Relaxed structures: Hf2RhAu3

In Hf2RhAu3, every Au atom was replaced by Cu, Ag or Pt. Each began in the structure of Hf2RhAu3, and the atoms and the lattice relaxed within its symmetry.

Hf2RhAu3 (P4mm), relaxed in r2SCAN-L (VASP):
{"group": "P4mm", "cell": {"a": 3.514, "c": 8.742}, "sites": [["Au", "1a", 0, 0, 0.6567], ["Au", "1b", 0.5, 0.5, 0.1588], ["Au", "1b", 0.5, 0.5, 0.83], ["Hf", "1a", 0, 0, 0.0002], ["Hf", "1b", 0.5, 0.5, 0.4803], ["Rh", "1a", 0, 0, 0.3318]]}

Hf2RhCu3 (P4mm), relaxed in r2SCAN-L (VASP):
{"group": "P4mm", "cell": {"a": 3.338, "c": 8.296}, "sites": [["Cu", "1a", 0, 0, 0.6711], ["Cu", "1b", 0.5, 0.5, 0.1543], ["Cu", "1b", 0.5, 0.5, 0.8221], ["Hf", "1a", 0, 0, 0.9934], ["Hf", "1b", 0.5, 0.5, 0.4902], ["Rh", "1a", 0, 0, 0.3269]]}

Hf2RhAg3 (P4mm), relaxed in PBEsol (our DFT code):
{"group": "P4mm", "cell": {"a": 3.456, "c": 8.737}, "sites": [["Ag", "1a", 0, 0, 0.6631], ["Ag", "1b", 0.5, 0.5, 0.1598], ["Ag", "1b", 0.5, 0.5, 0.8239], ["Hf", "1a", 0, 0, 0.0001], ["Hf", "1b", 0.5, 0.5, 0.4769], ["Rh", "1a", 0, 0, 0.3341]]}

Hf2RhAg3 (P4mm), relaxed in r2SCAN-L (VASP):
{"group": "P4mm", "cell": {"a": 3.486, "c": 8.889}, "sites": [["Ag", "1a", 0, 0, 0.6626], ["Ag", "1b", 0.5, 0.5, 0.16], ["Ag", "1b", 0.5, 0.5, 0.8242], ["Hf", "1a", 0, 0, 0.0005], ["Hf", "1b", 0.5, 0.5, 0.4753], ["Rh", "1a", 0, 0, 0.3354]]}

Hf2RhPt3 (P4mm), unstable to distortion according to a learned potential, relaxed in PBEsol (our DFT code):
{"group": "P4mm", "cell": {"a": 3.367, "c": 8.798}, "sites": [["Hf", "1a", 0, 0, 0.9944], ["Hf", "1b", 0.5, 0.5, 0.4892], ["Pt", "1a", 0, 0, 0.6526], ["Pt", "1b", 0.5, 0.5, 0.1539], ["Pt", "1b", 0.5, 0.5, 0.8343], ["Rh", "1a", 0, 0, 0.3335]]}

Hf2RhPt3 (P4mm), unstable to distortion according to a learned potential, relaxed in r2SCAN-L (VASP):
{"group": "P4mm", "cell": {"a": 3.389, "c": 8.968}, "sites": [["Hf", "1a", 0, 0, 0.9946], ["Hf", "1b", 0.5, 0.5, 0.489], ["Pt", "1a", 0, 0, 0.6504], ["Pt", "1b", 0.5, 0.5, 0.1528], ["Pt", "1b", 0.5, 0.5, 0.8364], ["Rh", "1a", 0, 0, 0.3347]]}

Hf2RhPt3 (P4mm), unstable to distortion according to a learned potential, relaxed in HSE06 (our DFT code):
{"group": "P4mm", "cell": {"a": 3.377, "c": 8.901}, "sites": [["Hf", "1a", 0, 0, 0.9955], ["Hf", "1b", 0.5, 0.5, 0.4876], ["Pt", "1a", 0, 0, 0.652], ["Pt", "1b", 0.5, 0.5, 0.1519], ["Pt", "1b", 0.5, 0.5, 0.8356], ["Rh", "1a", 0, 0, 0.3353]]}

Hf2RhPt3 (P4mm), unstable to distortion according to a learned potential, relaxed in HISS (our DFT code):
{"group": "P4mm", "cell": {"a": 3.363, "c": 8.922}, "sites": [["Hf", "1a", 0, 0, 0.9956], ["Hf", "1b", 0.5, 0.5, 0.4876], ["Pt", "1a", 0, 0, 0.6517], ["Pt", "1b", 0.5, 0.5, 0.1513], ["Pt", "1b", 0.5, 0.5, 0.8359], ["Rh", "1a", 0, 0, 0.3358]]}

Hf2RhPt3 (P4mm), held on the lattice of Hf2RhAu3, relaxed in r2SCAN (our DFT code):
{"group": "P4mm", "cell": {"a": 3.503, "c": 8.688}, "sites": [["Hf", "1a", 0, 0, 0.9949], ["Hf", "1b", 0.5, 0.5, 0.4905], ["Pt", "1a", 0, 0, 0.6523], ["Pt", "1b", 0.5, 0.5, 0.1546], ["Pt", "1b", 0.5, 0.5, 0.8343], ["Rh", "1a", 0, 0, 0.3312]]}

Hf2RhPt3 (P4mm), held on the lattice of Hf2RhAu3, relaxed in PBEsol (our DFT code):
{"group": "P4mm", "cell": {"a": 3.48, "c": 8.628}, "sites": [["Hf", "1a", 0, 0, 0.9948], ["Hf", "1b", 0.5, 0.5, 0.4903], ["Pt", "1a", 0, 0, 0.6533], ["Pt", "1b", 0.5, 0.5, 0.1553], ["Pt", "1b", 0.5, 0.5, 0.8333], ["Rh", "1a", 0, 0, 0.3309]]}

Hf2RhPt3 (P4mm), held on the lattice of Hf2RhAu3, relaxed in r2SCAN-L (VASP):
{"group": "P4mm", "cell": {"a": 3.514, "c": 8.741}, "sites": [["Hf", "1a", 0, 0, 0.9951], ["Hf", "1b", 0.5, 0.5, 0.4901], ["Pt", "1a", 0, 0, 0.6515], ["Pt", "1b", 0.5, 0.5, 0.1545], ["Pt", "1b", 0.5, 0.5, 0.8351], ["Rh", "1a", 0, 0, 0.3316]]}
